Relaxed structures: Mn12Ge5

In Mn12Ge5, every Ge atom was replaced by Si or Sn. Each began in the structure of Mn12Ge5, and the atoms and the lattice relaxed within its symmetry.

Mn12Sn5 (R32), held on the lattice of Mn12Ge5, spin-polarized, relaxed in PBEsol (VASP):
{"group": "R32", "cell": {"a": 6.762, "c": 15.487}, "sites": [["Mn", "3a", 0, 0, 0], ["Mn", "6c", 0, 0, 0.4198], ["Mn", "9e", 0, 0.2789, 0.5], ["Mn", "18f", 0.0053, 0.6958, 0.9151], ["Sn", "6c", 0, 0, 0.1802], ["Sn", "9d", 0, 0.3674, 0]]}
